Relaxed structures: InAl2P3

Biaxial strain was applied to InAl2P3 in the (0001) plane. Positive strain is tensile. Indices refer to the conventional cell of the ordered crystal (P3m1). On the cubic axes of the simpler crystal in which Al and In aren't told apart, (0001) is of the type {111}. The atoms and the rest of the lattice relaxed, so that the only stress is the imposed one.

InAl2P3 (P3m1), -0.5% biaxial strain in the (0001) plane, relaxed in r2SCAN (VASP):
{"group": "P3m1", "cell": {"a": 3.947, "c": 9.767}, "sites": [["Al", "1b", "1/3", "2/3", 0.6598], ["Al", "1c", "2/3", "1/3", 0.3398], ["In", "1a", 0, 0, 0.9977], ["P", "1a", 0, 0, 0.7364], ["P", "1b", "1/3", "2/3", 0.417], ["P", "1c", "2/3", "1/3", 0.0992]]}

InAl2P3 (P3m1), -0.5% biaxial strain in the (0001) plane, relaxed in PBEsol (Quantum ESPRESSO):
{"group": "P3m1", "cell": {"a": 3.939, "c": 9.738}, "sites": [["Al", "1b", "1/3", "2/3", 0.6603], ["Al", "1c", "2/3", "1/3", 0.3399], ["In", "1a", 0, 0, 0.9975], ["P", "1a", 0, 0, 0.7369], ["P", "1b", "1/3", "2/3", 0.4169], ["P", "1c", "2/3", "1/3", 0.0986]]}

InAl2P3 (P3m1), +0.5% biaxial strain in the (0001) plane, relaxed in r2SCAN (VASP):
{"group": "P3m1", "cell": {"a": 3.987, "c": 9.716}, "sites": [["Al", "1b", "1/3", "2/3", 0.6605], ["Al", "1c", "2/3", "1/3", 0.3404], ["In", "1a", 0, 0, 0.9988], ["P", "1a", 0, 0, 0.7358], ["P", "1b", "1/3", "2/3", 0.4163], ["P", "1c", "2/3", "1/3", 0.0983]]}

InAl2P3 (P3m1), +0.5% biaxial strain in the (0001) plane, relaxed in PBEsol (Quantum ESPRESSO):
{"group": "P3m1", "cell": {"a": 3.979, "c": 9.682}, "sites": [["Al", "1b", "1/3", "2/3", 0.661], ["Al", "1c", "2/3", "1/3", 0.3405], ["In", "1a", 0, 0, 0.9987], ["P", "1a", 0, 0, 0.7361], ["P", "1b", "1/3", "2/3", 0.416], ["P", "1c", "2/3", "1/3", 0.0977]]}

InAl2P3 (P3m1), +1% biaxial strain in the (0001) plane, relaxed in r2SCAN (VASP):
{"group": "P3m1", "cell": {"a": 4.007, "c": 9.691}, "sites": [["Al", "1b", "1/3", "2/3", 0.6608], ["Al", "1c", "2/3", "1/3", 0.3406], ["In", "1a", 0, 0, 0.9993], ["P", "1a", 0, 0, 0.7355], ["P", "1b", "1/3", "2/3", 0.4159], ["P", "1c", "2/3", "1/3", 0.0979]]}

InAl2P3 (P3m1), +1% biaxial strain in the (0001) plane, relaxed in PBEsol (Quantum ESPRESSO):
{"group": "P3m1", "cell": {"a": 3.999, "c": 9.655}, "sites": [["Al", "1b", "1/3", "2/3", 0.6613], ["Al", "1c", "2/3", "1/3", 0.3408], ["In", "1a", 0, 0, 0.9993], ["P", "1a", 0, 0, 0.7358], ["P", "1b", "1/3", "2/3", 0.4156], ["P", "1c", "2/3", "1/3", 0.0972]]}

InAl2P3 (P3m1), +1% biaxial strain in the (0001) plane, other dimensions held, relaxed in r2SCAN (VASP):
{"group": "P3m1", "cell": {"a": 4.007, "c": 9.741}, "sites": [["Al", "1b", "1/3", "2/3", 0.6605], ["Al", "1c", "2/3", "1/3", 0.3403], ["In", "1a", 0, 0, 0.9991], ["P", "1a", 0, 0, 0.7358], ["P", "1b", "1/3", "2/3", 0.4162], ["P", "1c", "2/3", "1/3", 0.0981]]}

InAl2P3 (P3m1), +1% biaxial strain in the (0001) plane, other dimensions held, relaxed in PBEsol (Quantum ESPRESSO):
{"group": "P3m1", "cell": {"a": 3.999, "c": 9.71}, "sites": [["Al", "1b", "1/3", "2/3", 0.661], ["Al", "1c", "2/3", "1/3", 0.3404], ["In", "1a", 0, 0, 0.999], ["P", "1a", 0, 0, 0.7362], ["P", "1b", "1/3", "2/3", 0.416], ["P", "1c", "2/3", "1/3", 0.0975]]}
